Ti6AuPd (Pm-3)

Ti6AuPd was derived from Ti6PtPd (Pm-3) by replacing Pt by Au.

Method
r2SCAN: meta-GGA DFT (our DFT code), gave the structure
HSE06: hybrid DFT (our DFT code), relaxed for itself

Computing times, on virtual CPUs of a shared AMD EPYC server
Method | k-points | One run
r2SCAN (our DFT code) | 8×8×8 | 51 s on 1 CPU
SCAN+rVV10 (VASP) | 8×8×8 | not given
r2SCAN+SOC (our DFT code) | 8×8×8 | 2.2 min on 1 CPU
HSE06 (our DFT code) | 7×7×7 | 52 s on 6 CPUs
One run is the wall time to compute the 8-atom cell from scratch, at fixed geometry with those k-points, plus any analysis of its bands, orbitals and charges, which differs between methods.

The resistivity is only the part that phonons cause in a perfect, ordered crystal, by the Boltzmann equation with harmonic phonons and no thermal expansion. In tests, half of 74 compounds measured 1.1 to 2 times r2SCAN's value, or 1.2 to 2.1 times PBEsol's, in part from their defects. A quarter measured more, carbides often several times as much, and a few about a third less than was computed. Spin-orbit coupling is left out, and can matter with Au: in tests with Ta, W, Re, Ir and Pt, leaving it out put the resistivity 4 to 36% low. With a mean free path under about 3 nm a real metal's resistivity begins to saturate. That is left out, and may be why PBEsol puts titanium's and vanadium's about 25% high. Vanadium's is 60% high in r2SCAN, which makes its coupling too strong. HSE06 tends to make a metal's bands too wide and its moments too large, so a GGA is often nearer to measurement.

Structure
The crystal is cubic (Pm-3). Its primitive cell in POSCAR format:
Ti6AuPd
1.0
5.0633 0 0
0 5.0633 0
0 0 5.0633
Ti Pd Au
6 1 1
Direct
0.2481 0 0.5
0.7519 0 0.5
0.5 0.2481 0
0.5 0.7519 0
0 0.5 0.2481
0 0.5 0.7519
0 0 0
0.5 0.5 0.5

Properties
Property | Method and value
Formation energy (eV/atom) | r2SCAN gives −0.371, HSE06 gives −0.352
Volume per atom (Å³) | r2SCAN gives 16.23, HSE06 gives 16.14
Resistivity from phonons at 300 K (mean over directions), in μΩ cm | r2SCAN gives 56.6

It has no band gap in r2SCAN, and the states at the Fermi level are mainly Ti d. It has none in HSE06 either. The force field EAM disagrees on the volume per atom, giving 17.98 Å³. SCAN+rVV10 in the program VASP disagrees on the formation energy, giving −0.516 eV/atom.

Stability
At 0 K, r2SCAN finds no imaginary vibration in a supercell of 64 atoms.